Relaxed structures: Mg3Ir2CuIn3

In Mg3Ir2CuIn3, one Mg atom in 9 was replaced by Li, Ca or Cd. All runs used one cell of 27 atoms, in which the atoms and the lattice relaxed.

Mg3Ir2CuIn3 (P-62m), relaxed in r2SCAN:
{"group": "P-62m", "cell": {"a": 7.623, "c": 3.165}, "sites": [["Cu", "1a", 0, 0, 0], ["In", "3g", 0, 0.7165, 0.5], ["Ir", "2d", "1/3", "2/3", 0.5], ["Mg", "3f", 0, 0.3897, 0]]}

Mg3Ir2CuIn3 (P-62m), relaxed in PBEsol:
{"group": "P-62m", "cell": {"a": 7.606, "c": 3.138}, "sites": [["Cu", "1a", 0, 0, 0], ["In", "3g", 0, 0.2836, 0.5], ["Ir", "2d", "1/3", "2/3", 0.5], ["Mg", "3f", 0, 0.6108, 0]]}

Mg3Ir2CuIn3 (P-62m), relaxed in r2SCAN+SOC:
{"group": "P-62m", "cell": {"a": 7.628, "c": 3.159}, "sites": [["Cu", "1a", 0, 0, 0], ["In", "3g", 0, 0.2837, 0.5], ["Ir", "2d", "1/3", "2/3", 0.5], ["Mg", "3f", 0, 0.6107, 0]]}

Mg3Ir2CuIn3 (P-62m), relaxed in HSE03:
{"group": "P-62m", "cell": {"a": 7.672, "c": 3.143}, "sites": [["Cu", "1a", 0, 0, 0], ["In", "3g", 0, 0.2871, 0.5], ["Ir", "2d", "1/3", "2/3", 0.5], ["Mg", "3f", 0, 0.6108, 0]]}

Mg3Ir2CuIn3 (P-62m), relaxed in HSE06:
{"group": "P-62m", "cell": {"a": 7.705, "c": 3.101}, "sites": [["Cu", "1a", 0, 0, 0], ["In", "3g", 0, 0.71, 0.5], ["Ir", "2d", "1/3", "2/3", 0.5], ["Mg", "3f", 0, 0.3878, 0]]}

Li substituting for Mg in Mg3Ir2CuIn3 (P-62m), 1 in 9, relaxed in r2SCAN:
{"group": "Amm2", "cell": {"a": 9.38, "b": 13.288, "c": 7.603}, "sites": [["Cu", "2a", 0, 0, 0.9955], ["Cu", "4c", 0.321, 0, 0.998], ["In", "2b", 0.5, 0, 0.72], ["In", "4c", 0.1614, 0, 0.7022], ["In", "4e", 0.5, 0.1403, 0.1394], ["In", "8f", 0.1636, 0.1411, 0.1487], ["Ir", "4e", 0.5, 0.1665, 0.5002], ["Ir", "8f", 0.1683, 0.1702, 0.5026], ["Li", "2a", 0, 0, 0.3828], ["Mg", "4c", 0.3327, 0, 0.3887], ["Mg", "4d", 0, 0.1935, 0.8081], ["Mg", "8f", 0.3337, 0.1944, 0.8059]]}

Li substituting for Mg in Mg3Ir2CuIn3 (P-62m), 1 in 9, relaxed in PBEsol:
{"group": "Amm2", "cell": {"a": 9.292, "b": 13.245, "c": 7.592}, "sites": [["Cu", "2a", 0, 0, 0.9955], ["Cu", "4c", 0.3238, 0, 0.9977], ["In", "2b", 0.5, 0, 0.7181], ["In", "4c", 0.1617, 0, 0.703], ["In", "4e", 0.5, 0.1409, 0.14], ["In", "8f", 0.1637, 0.1408, 0.1486], ["Ir", "4e", 0.5, 0.1664, 0.4999], ["Ir", "8f", 0.166, 0.17, 0.5025], ["Li", "2a", 0, 0, 0.3823], ["Mg", "4c", 0.3317, 0, 0.3882], ["Mg", "4d", 0, 0.193, 0.8086], ["Mg", "8f", 0.3331, 0.1941, 0.8061]]}

Li substituting for Mg in Mg3Ir2CuIn3 (P-62m), 1 in 9, relaxed in r2SCAN+SOC:
{"group": "Amm2", "cell": {"a": 9.357, "b": 13.297, "c": 7.611}, "sites": [["Cu", "2a", 0, 0, 0.9955], ["Cu", "4c", 0.3217, 0, 0.9981], ["In", "2b", 0.5, 0, 0.7191], ["In", "4c", 0.1616, 0, 0.7023], ["In", "4e", 0.5, 0.1406, 0.1397], ["In", "8f", 0.1637, 0.1413, 0.1487], ["Ir", "4e", 0.5, 0.1665, 0.5001], ["Ir", "8f", 0.1674, 0.1701, 0.5025], ["Li", "2a", 0, 0, 0.3826], ["Mg", "4c", 0.3324, 0, 0.3882], ["Mg", "4d", 0, 0.1932, 0.8083], ["Mg", "8f", 0.3335, 0.1942, 0.8061]]}

Li substituting for Mg in Mg3Ir2CuIn3 (P-62m), 1 in 9, relaxed in HSE03:
{"group": "Amm2", "cell": {"a": 9.283, "b": 13.393, "c": 7.662}, "sites": [["Cu", "2a", 0, 0, 0.9961], ["Cu", "4c", 0.3252, 0, 0.998], ["In", "2b", 0.5, 0, 0.7131], ["In", "4c", 0.1615, 0, 0.6981], ["In", "4e", 0.5, 0.1439, 0.1426], ["In", "8f", 0.1643, 0.1428, 0.1508], ["Ir", "4e", 0.5, 0.1662, 0.5001], ["Ir", "8f", 0.1668, 0.1705, 0.503], ["Li", "2a", 0, 0, 0.381], ["Mg", "4c", 0.3321, 0, 0.3872], ["Mg", "4d", 0, 0.1933, 0.8086], ["Mg", "8f", 0.3332, 0.1939, 0.8064]]}

Li substituting for Mg in Mg3Ir2CuIn3 (P-62m), 1 in 9, relaxed in HSE06:
{"group": "Amm2", "cell": {"a": 9.261, "b": 13.388, "c": 7.659}, "sites": [["Cu", "2a", 0, 0, 0.9961], ["Cu", "4c", 0.3252, 0, 0.9981], ["In", "2b", 0.5, 0, 0.7127], ["In", "4c", 0.1615, 0, 0.6976], ["In", "4e", 0.5, 0.1442, 0.1428], ["In", "8f", 0.1643, 0.143, 0.151], ["Ir", "4e", 0.5, 0.1661, 0.5001], ["Ir", "8f", 0.1668, 0.1705, 0.503], ["Li", "2a", 0, 0, 0.3807], ["Mg", "4c", 0.3321, 0, 0.3869], ["Mg", "4d", 0, 0.1932, 0.8087], ["Mg", "8f", 0.3333, 0.1937, 0.8065]]}

Ca substituting for Mg in Mg3Ir2CuIn3 (P-62m), 1 in 9, relaxed in r2SCAN:
{"group": "Amm2", "cell": {"a": 9.615, "b": 13.339, "c": 7.613}, "sites": [["Ca", "2a", 0, 0, 0.3899], ["Cu", "2a", 0, 0, 0.9935], ["Cu", "4c", 0.3366, 0, 0.005], ["In", "2b", 0.5, 0, 0.7194], ["In", "4c", 0.1755, 0, 0.7199], ["In", "4e", 0.5, 0.143, 0.143], ["In", "8f", 0.1691, 0.1422, 0.1379], ["Ir", "4e", 0.5, 0.1663, 0.5025], ["Ir", "8f", 0.1803, 0.1694, 0.5007], ["Mg", "4c", 0.3392, 0, 0.3888], ["Mg", "4d", 0, 0.1969, 0.7989], ["Mg", "8f", 0.3368, 0.1944, 0.8067]]}

Ca substituting for Mg in Mg3Ir2CuIn3 (P-62m), 1 in 9, relaxed in PBEsol:
{"group": "Amm2", "cell": {"a": 9.51, "b": 13.299, "c": 7.603}, "sites": [["Ca", "2a", 0, 0, 0.3885], ["Cu", "2a", 0, 0, 0.9944], ["Cu", "4c", 0.3362, 0, 0.0042], ["In", "2b", 0.5, 0, 0.7189], ["In", "4c", 0.1741, 0, 0.7192], ["In", "4e", 0.5, 0.143, 0.143], ["In", "8f", 0.1688, 0.1423, 0.1385], ["Ir", "4e", 0.5, 0.1662, 0.5022], ["Ir", "8f", 0.1797, 0.1692, 0.5007], ["Mg", "4c", 0.3386, 0, 0.3882], ["Mg", "4d", 0, 0.1967, 0.8], ["Mg", "8f", 0.3364, 0.194, 0.807]]}

Ca substituting for Mg in Mg3Ir2CuIn3 (P-62m), 1 in 9, relaxed in r2SCAN+SOC:
{"group": "Amm2", "cell": {"a": 9.597, "b": 13.344, "c": 7.621}, "sites": [["Ca", "2a", 0, 0, 0.3893], ["Cu", "2a", 0, 0, 0.9935], ["Cu", "4c", 0.3356, 0, 0.0047], ["In", "2b", 0.5, 0, 0.7196], ["In", "4c", 0.1751, 0, 0.7193], ["In", "4e", 0.5, 0.1428, 0.1431], ["In", "8f", 0.1689, 0.1425, 0.1382], ["Ir", "4e", 0.5, 0.1663, 0.5025], ["Ir", "8f", 0.1817, 0.1694, 0.5007], ["Mg", "4c", 0.3394, 0, 0.3883], ["Mg", "4d", 0, 0.1967, 0.799], ["Mg", "8f", 0.3371, 0.194, 0.8071]]}

Ca substituting for Mg in Mg3Ir2CuIn3 (P-62m), 1 in 9, relaxed in HSE03:
{"group": "Amm2", "cell": {"a": 9.545, "b": 13.429, "c": 7.667}, "sites": [["Ca", "2a", 0, 0, 0.3869], ["Cu", "2a", 0, 0, 0.9934], ["Cu", "4c", 0.3347, 0, 0.005], ["In", "2b", 0.5, 0, 0.7172], ["In", "4c", 0.1755, 0, 0.7156], ["In", "4e", 0.5, 0.1445, 0.1444], ["In", "8f", 0.1692, 0.1446, 0.1401], ["Ir", "4e", 0.5, 0.1662, 0.5026], ["Ir", "8f", 0.1798, 0.1693, 0.5009], ["Mg", "4c", 0.3393, 0, 0.3887], ["Mg", "4d", 0, 0.1962, 0.7996], ["Mg", "8f", 0.3364, 0.1943, 0.8068]]}

Ca substituting for Mg in Mg3Ir2CuIn3 (P-62m), 1 in 9, relaxed in HSE06:
{"group": "Amm2", "cell": {"a": 9.507, "b": 13.432, "c": 7.67}, "sites": [["Ca", "2a", 0, 0, 0.3856], ["Cu", "2a", 0, 0, 0.9931], ["Cu", "4c", 0.3327, 0, 0.005], ["In", "2b", 0.5, 0, 0.7175], ["In", "4c", 0.1754, 0, 0.7142], ["In", "4e", 0.5, 0.1444, 0.1444], ["In", "8f", 0.1691, 0.1453, 0.1407], ["Ir", "4e", 0.5, 0.1662, 0.5026], ["Ir", "8f", 0.1796, 0.1692, 0.5009], ["Mg", "4c", 0.3394, 0, 0.3884], ["Mg", "4d", 0, 0.1957, 0.8001], ["Mg", "8f", 0.3364, 0.1942, 0.807]]}

Cd substituting for Mg in Mg3Ir2CuIn3 (P-62m), 1 in 9, relaxed in r2SCAN:
{"group": "Amm2", "cell": {"a": 9.51, "b": 13.248, "c": 7.618}, "sites": [["Cd", "2a", 0, 0, 0.3856], ["Cu", "2a", 0, 0, 0.9997], ["Cu", "4c", 0.3342, 0, 0.0014], ["In", "2b", 0.5, 0, 0.7168], ["In", "4c", 0.1667, 0, 0.7175], ["In", "4e", 0.5, 0.142, 0.1417], ["In", "8f", 0.1684, 0.1422, 0.1409], ["Ir", "4e", 0.5, 0.1666, 0.4998], ["Ir", "8f", 0.168, 0.1678, 0.5009], ["Mg", "4c", 0.3335, 0, 0.3899], ["Mg", "4d", 0, 0.195, 0.8054], ["Mg", "8f", 0.334, 0.1947, 0.8048]]}

Cd substituting for Mg in Mg3Ir2CuIn3 (P-62m), 1 in 9, relaxed in PBEsol:
{"group": "Amm2", "cell": {"a": 9.42, "b": 13.212, "c": 7.601}, "sites": [["Cd", "2a", 0, 0, 0.3853], ["Cu", "2a", 0, 0, 0.0003], ["Cu", "4c", 0.3345, 0, 0.0011], ["In", "2b", 0.5, 0, 0.7161], ["In", "4c", 0.1665, 0, 0.7174], ["In", "4e", 0.5, 0.1421, 0.1419], ["In", "8f", 0.1683, 0.1421, 0.1411], ["Ir", "4e", 0.5, 0.1667, 0.4998], ["Ir", "8f", 0.1673, 0.1677, 0.5008], ["Mg", "4c", 0.333, 0, 0.3892], ["Mg", "4d", 0, 0.1947, 0.8058], ["Mg", "8f", 0.3338, 0.1945, 0.8051]]}

Cd substituting for Mg in Mg3Ir2CuIn3 (P-62m), 1 in 9, relaxed in r2SCAN+SOC:
{"group": "Amm2", "cell": {"a": 9.492, "b": 13.255, "c": 7.623}, "sites": [["Cd", "2a", 0, 0, 0.3853], ["Cu", "2a", 0, 0, 0.9998], ["Cu", "4c", 0.3343, 0, 0.0015], ["In", "2b", 0.5, 0, 0.7165], ["In", "4c", 0.1668, 0, 0.7175], ["In", "4e", 0.5, 0.1421, 0.1419], ["In", "8f", 0.1685, 0.1424, 0.1409], ["Ir", "4e", 0.5, 0.1667, 0.4999], ["Ir", "8f", 0.1678, 0.1677, 0.5008], ["Mg", "4c", 0.3334, 0, 0.3895], ["Mg", "4d", 0, 0.1949, 0.8056], ["Mg", "8f", 0.3339, 0.1945, 0.805]]}

Cd substituting for Mg in Mg3Ir2CuIn3 (P-62m), 1 in 9, relaxed in HSE03:
{"group": "Amm2", "cell": {"a": 9.435, "b": 13.344, "c": 7.668}, "sites": [["Cd", "2a", 0, 0, 0.3836], ["Cu", "2a", 0, 0, 0.9998], ["Cu", "4c", 0.334, 0, 0.0013], ["In", "2b", 0.5, 0, 0.7129], ["In", "4c", 0.1662, 0, 0.7134], ["In", "4e", 0.5, 0.1439, 0.1436], ["In", "8f", 0.1687, 0.1442, 0.143], ["Ir", "4e", 0.5, 0.1666, 0.4999], ["Ir", "8f", 0.1681, 0.1681, 0.5011], ["Mg", "4c", 0.3334, 0, 0.3893], ["Mg", "4d", 0, 0.1949, 0.8057], ["Mg", "8f", 0.3341, 0.1944, 0.8052]]}

Cd substituting for Mg in Mg3Ir2CuIn3 (P-62m), 1 in 9, relaxed in HSE06:
{"group": "Amm2", "cell": {"a": 9.324, "b": 13.389, "c": 7.696}, "sites": [["Cd", "2a", 0, 0, 0.3822], ["Cu", "2a", 0, 0, 0.9998], ["Cu", "4c", 0.3345, 0, 0.0013], ["In", "2b", 0.5, 0, 0.7099], ["In", "4c", 0.166, 0, 0.7112], ["In", "4e", 0.5, 0.1451, 0.145], ["In", "8f", 0.1686, 0.1454, 0.1441], ["Ir", "4e", 0.5, 0.1666, 0.4999], ["Ir", "8f", 0.1673, 0.168, 0.5011], ["Mg", "4c", 0.3332, 0, 0.3881], ["Mg", "4d", 0, 0.1943, 0.8064], ["Mg", "8f", 0.334, 0.1938, 0.8058]]}
